Crystal record: Zr2GeAsTe2 (P-4m2)

The starting structure is a calculated one, made by putting other elements into a structure from the Materials Project or the Crystallography Open Database and relaxing it with the learned potential PET-OMat.

How was it computed?
Our DFT code relaxed the cell in r2SCAN+D3(BJ), with our DFT code's soft PAW datasets, plane waves to 500 eV, Gaussian smearing of 0.1 eV. A copy was also relaxed with the hybrid HSE06+D3(BJ) (our DFT code), rVV10 (our DFT code) and vdW-DF3-opt1 (Quantum ESPRESSO).

Computing times, on virtual CPUs of a shared Intel Xeon server
Method | k-points | One run
r2SCAN+D3(BJ) (our DFT code) | 10×10×4 | 3.1 min on 1 CPU
rVV10 (our DFT code) | 10×10×4 | 1.8 min on 1 CPU
vdW-DF3-opt1 (Quantum ESPRESSO) | 10×10×4 | not given
r2SCAN+rVV10+SOC (our DFT code) | 10×10×4 | 3.9 min on 2 CPUs
HSE06+D3(BJ) (our DFT code) | 8×8×3 | 2.4 min on 4 CPUs
One run is the wall time to compute the 6-atom cell from scratch, at fixed geometry with those k-points, plus any analysis of its bands, orbitals and charges, which differs between methods.

HSE06+D3(BJ) (our DFT code): In tests on layered crystals, this functional made a layer's own lattice about 1% too small, and put the layers about 3% too close. HSE06+D3(BJ) tends to make a metal's bands too wide and its moments too large, so a GGA is often nearer to measurement. vdW-DF3-opt1 is a nonlocal van der Waals functional of the third generation, whose exchange and kernel were fitted together to molecular dimers. The density of states is a broadened average over interpolated bands, and can be 20% or more from the value at the Fermi level itself.

What does the calculation predict?
Property | r2SCAN+D3(BJ) | HSE06+D3(BJ) | rVV10 | vdW-DF3-opt1
Formation energy (eV/atom) | −0.970 | −1.080 | −0.749 | −0.885
Volume per atom (Å³) | 21.78 | 20.57 | 23.04 | 21.70
Bulk modulus (GPa) | n/a | n/a | 69 | n/a
Density of states at E_F (states/eV per atom) | 0.30 | 0.24 | 0.35 | 0.31
Shear modulus (GPa) | n/a | n/a | 36 | n/a
Debye temperature from elasticity (K) | n/a | n/a | 264 | n/a

It has no band gap in r2SCAN+D3(BJ), and the states at the Fermi level are mainly Zr d. It has none in HSE06+D3(BJ) either.

What is known of its stability?
At 0 K, r2SCAN+D3(BJ) finds no imaginary vibration at the zone centre.

Where are the atoms?
data_Zr2GeAsTe2
_symmetry_space_group_name_H-M 'P-4m2'
_symmetry_Int_Tables_number 115
_cell_length_a 3.889
_cell_length_b 3.889
_cell_length_c 8.639
_cell_angle_alpha 90
_cell_angle_beta 90
_cell_angle_gamma 90
loop_
_atom_site_label
_atom_site_fract_x
_atom_site_fract_y
_atom_site_fract_z
Ge1 0 0 0
As1 0.5 0.5 0
Zr1 0 0.5 0.2404
Te1 0.5 0 0.3743